Computed properties of CuNiSe2 (P3m1)

This crystal was modelled from CuNiS2 (P3m1; itself made from CuS by substitution) by replacing S by Se.

Method
PBEsol: plane-wave DFT, gave the structure
SevenNet-l3i5: machine-learned potential, relaxed for itself
r2SCAN: meta-GGA DFT, relaxed for itself

Computing times, on virtual CPUs of a shared Intel Xeon (Granite Rapids) server
Method | k-points | One run
PBEsol | 11×11×2 | 3.6 min on 1 CPU
r2SCAN | 11×11×2 | 94 s on 1 CPU
SevenNet-l3i5 | n/a | 1.1 s on 1 CPU
One run is the wall time to compute the 12-atom cell from scratch, at fixed geometry with those k-points, plus any analysis of its bands, orbitals and charges, which differs between methods.

The density of states is a broadened average over interpolated bands, and can be 20% or more from the value at the Fermi level itself. The properties listed below are for a state with no moment on Ni.

Properties
Formation energy (eV/atom): PBEsol gives −0.135, SevenNet-l3i5 gives −0.151, r2SCAN gives −0.168
Volume per atom (Å³): PBEsol gives 18.02, SevenNet-l3i5 gives 19.00, r2SCAN gives 18.47
Density of states within 0.4 eV of E_F (states/eV per atom): PBEsol gives 0.56, r2SCAN gives 0.55

It has no band gap in PBEsol, and the states at the Fermi level are mainly Ni d and Se p.

Stability
At 0 K, SevenNet-l3i5 finds a vibration that is very soft or unstable.

Structure
data_CuNiSe2
_symmetry_space_group_name_H-M 'P3m1'
_symmetry_Int_Tables_number 156
_cell_length_a 3.759
_cell_length_b 3.759
_cell_length_c 17.67
_cell_angle_alpha 90
_cell_angle_beta 90
_cell_angle_gamma 120
loop_
_atom_site_label
_atom_site_fract_x
_atom_site_fract_y
_atom_site_fract_z
Se1 0 0 0.568
Se2 0 0 0.0796
Se3 0 0 0.4296
Se4 0 0 0.9281
Se5 0.3333 0.6667 0.2528
Se6 0.6667 0.3333 0.7451
Ni1 0.3333 0.6667 0.1205
Ni2 0.3333 0.6667 0.7976
Ni3 0.6667 0.3333 0.1989
Cu1 0.6667 0.3333 0.6116
Cu2 0.3333 0.6667 0.3866
Cu3 0.6667 0.3333 0.8816